Li6BiSb (P4/mmm)

This crystal was derived from Li3Sb (Fm-3m) by making a 1 + 1 superlattice of Sb and Bi (110) planes.

How was it computed?
We optimised the atoms and lattice with plane-wave r2SCAN in VASP, keeping the symmetry. We then ran MS2 (GPAW) on the result. For comparison we relaxed it with PBEsol (GPAW) and the machine-learned potential MACE-MPA-0.

Computing times, on virtual CPUs of a shared server
Method | k-points | One run
r2SCAN (VASP) | 5×5×4 | not given
r2SCAN (GPAW) | 5×5×4 | 1.7 min on 2 CPUs
PBEsol (GPAW) | 5×5×4 | 36 s on 2 CPUs
MS2 (GPAW) | 5×5×4 | 1.8 min on 2 CPUs
MACE-MPA-0 | n/a | under 1 s on 1 CPU
One run is the wall time to compute the 8-atom cell from scratch, at fixed geometry with those k-points, plus any analysis of its bands, orbitals and charges, which differs between methods.

Spin-orbit coupling is left out of the properties listed below, though the crystal holds Bi. In r2SCAN, the valence edge lies off the points of symmetry and was only roughly located, which at times puts the hole mass 10% or more off.

Where are the atoms?
The crystal is tetragonal, P4/mmm (No. 123), with a = 4.662 Å, c = 6.605 Å. Its sites are Li 1b (0, 0, 1/2), 1c (1/2, 1/2, 0), 4i (0, 1/2, 0.254); Bi 1a (0, 0, 0); Sb 1d (1/2, 1/2, 1/2).

What is known of its stability?
At 0 K, PBEsol finds no imaginary vibration at the zone centre.

What does the calculation predict?
Property | r2SCAN | PBEsol | MACE-MPA-0 | MS2
Band gap (eV) | 0.81 | 0.41 | n/a | 0.46
Formation energy (eV/atom) | −0.697 | −0.606 | −0.586 | n/a
Volume per atom (Å³) | 17.94 | 17.89 | 18.29 | n/a
Bulk modulus (GPa) | n/a | 32 | 30 | n/a
Harmonic-mean electron mass (m_e) | 0.341 | 0.340 | n/a | n/a
Harmonic-mean hole mass (m_e) | 0.26 | 0.24 | n/a | n/a
Shear modulus (GPa) | n/a | 25 | 25 | n/a
Debye temperature from elasticity (K) | n/a | 303 | 306 | n/a

In r2SCAN the gap is indirect; the valence edge is mainly Bi p and Sb p; the conduction edge is mainly Li s and Bi s. In GPAW, r2SCAN gives a volume per atom of 18.30 Å³.

What has been measured?
A sample of this composition has been made, with a cell that fits Fm-3m (Leonova et al., 2001).